Relaxed structures: BeS

A uniaxial stress strained BeS along [001]. Positive strain is tensile. The atoms and the rest of the lattice relaxed, so that the only stress is the imposed one.

BeS (P42/mnm), relaxed in LDA (VASP):
{"group": "P4_2/mnm", "cell": {"a": 5.828, "c": 3.419}, "sites": [["Be", "4f", 0.1687, 0.1687, 0], ["S", "4g", 0.1917, 0.8083, 0]]}

BeS (P42/mnm), -0.5% uniaxial strain along [001], relaxed in r2SCAN (VASP):
{"group": "P4_2/mnm", "cell": {"a": 5.92, "c": 3.445}, "sites": [["Be", "4f", 0.1691, 0.1691, 0], ["S", "4g", 0.1909, 0.8091, 0]]}

BeS (P42/mnm), -0.5% uniaxial strain along [001], relaxed in PBEsol (Quantum ESPRESSO):
{"group": "P4_2/mnm", "cell": {"a": 5.877, "c": 3.424}, "sites": [["Be", "4f", 0.1687, 0.1687, 0], ["S", "4g", 0.191, 0.809, 0]]}

BeS (P42/mnm), -0.5% uniaxial strain along [001], relaxed in LDA (VASP):
{"group": "P4_2/mnm", "cell": {"a": 5.836, "c": 3.402}, "sites": [["Be", "4f", 0.1687, 0.1687, 0], ["S", "4g", 0.1912, 0.8088, 0]]}

BeS (P42/mnm), +0.5% uniaxial strain along [001], relaxed in r2SCAN (VASP):
{"group": "P4_2/mnm", "cell": {"a": 5.904, "c": 3.48}, "sites": [["Be", "4f", 0.1691, 0.1691, 0], ["S", "4g", 0.1917, 0.8083, 0]]}

BeS (P42/mnm), +0.5% uniaxial strain along [001], relaxed in PBEsol (Quantum ESPRESSO):
{"group": "P4_2/mnm", "cell": {"a": 5.861, "c": 3.459}, "sites": [["Be", "4f", 0.1688, 0.1688, 0], ["S", "4g", 0.1919, 0.8081, 0]]}

BeS (P42/mnm), +0.5% uniaxial strain along [001], relaxed in LDA (VASP):
{"group": "P4_2/mnm", "cell": {"a": 5.82, "c": 3.436}, "sites": [["Be", "4f", 0.1688, 0.1688, 0], ["S", "4g", 0.1921, 0.8079, 0]]}

BeS (P42/mnm), +1% uniaxial strain along [001], relaxed in r2SCAN (VASP):
{"group": "P4_2/mnm", "cell": {"a": 5.897, "c": 3.497}, "sites": [["Be", "4f", 0.169, 0.169, 0], ["S", "4g", 0.1922, 0.8078, 0]]}

BeS (P42/mnm), +1% uniaxial strain along [001], relaxed in PBEsol (Quantum ESPRESSO):
{"group": "P4_2/mnm", "cell": {"a": 5.853, "c": 3.476}, "sites": [["Be", "4f", 0.1688, 0.1688, 0], ["S", "4g", 0.1923, 0.8077, 0]]}

BeS (P42/mnm), +1% uniaxial strain along [001], relaxed in LDA (VASP):
{"group": "P4_2/mnm", "cell": {"a": 5.812, "c": 3.453}, "sites": [["Be", "4f", 0.1688, 0.1688, 0], ["S", "4g", 0.1926, 0.8074, 0]]}

BeS (P42/mnm), +1% uniaxial strain along [001], other dimensions held, relaxed in r2SCAN (VASP):
{"group": "P4_2/mnm", "cell": {"a": 5.912, "c": 3.497}, "sites": [["Be", "4f", 0.1691, 0.1691, 0], ["S", "4g", 0.1918, 0.8082, 0]]}

BeS (P42/mnm), +1% uniaxial strain along [001], other dimensions held, relaxed in PBEsol (Quantum ESPRESSO):
{"group": "P4_2/mnm", "cell": {"a": 5.869, "c": 3.476}, "sites": [["Be", "4f", 0.1689, 0.1689, 0], ["S", "4g", 0.192, 0.808, 0]]}

BeS (P42/mnm), +1% uniaxial strain along [001], other dimensions held, relaxed in LDA (VASP):
{"group": "P4_2/mnm", "cell": {"a": 5.828, "c": 3.453}, "sites": [["Be", "4f", 0.1689, 0.1689, 0], ["S", "4g", 0.1922, 0.8078, 0]]}
